Relaxed structures: MgZnTe2

In MgZnTe2, every Te atom was replaced by O, S or Se. Each began in the structure of MgZnTe2, and the atoms and the lattice relaxed within its symmetry.

MgZnS2 (R3m), relaxed in PBEsol (VASP):
{"group": "R3m", "cell": {"a": 3.887, "c": 19.13}, "sites": [["Mg", "3a", 0, 0, 0.7502], ["S", "3a", 0, 0, 0.3714], ["S", "3a", 0, 0, 0.8782], ["Zn", "3a", 0, 0, 0.2502]]}
